Orthorhombic MgAgCu from first principles

This crystal was built from MgAuCu (Imma; itself made from MgCu2 by substitution) by replacing Au by Ag.

VASP relaxed the cell in LDA, with PBE PAW potentials (Mg, Cu, Ag), a 500 eV cutoff, Gaussian smearing of 0.1 eV. A copy was also relaxed with the machine-learned potential PET-MAD-S 1.6.

Computing times, on virtual CPUs of a shared server
Method | k-points | One run
LDA (VASP) | 10×10×10 | 3.4 min on 2 CPUs
PET-MAD-S 1.6 | n/a | under 1 s on 1 CPU
One run is the wall time to compute the 6-atom cell from scratch, at fixed geometry with those k-points, plus any analysis of its bands, orbitals and charges, which differs between methods.

The density of states is a broadened average over interpolated bands, and can be 20% or more from the value at the Fermi level itself.

The crystal is orthorhombic (Imma). Its primitive cell in fractional coordinates:
a, b, c = 5.097, 5.097, 5.097 Å; α, β, γ = 116.08°, 122.67°, 91.18°
Mg 0.8817 0.6317 0.25
Mg 0.1183 0.3683 0.75
Cu 0.5 0 0.5
Cu 0 0 0
Ag 0.5 0 0
Ag 0.5 0.5 0.5

Formation energy (eV/atom): LDA gives −0.106, PET-MAD-S 1.6 gives −0.077
Volume per atom (Å³): LDA gives 15.69, PET-MAD-S 1.6 gives 16.55
Bulk modulus (GPa): PET-MAD-S 1.6 gives 84
Density of states at E_F (states/eV per atom): LDA gives 0.38

It has no band gap in LDA.

At 0 K, PET-MAD-S 1.6 finds no imaginary vibration in a supercell of 48 atoms.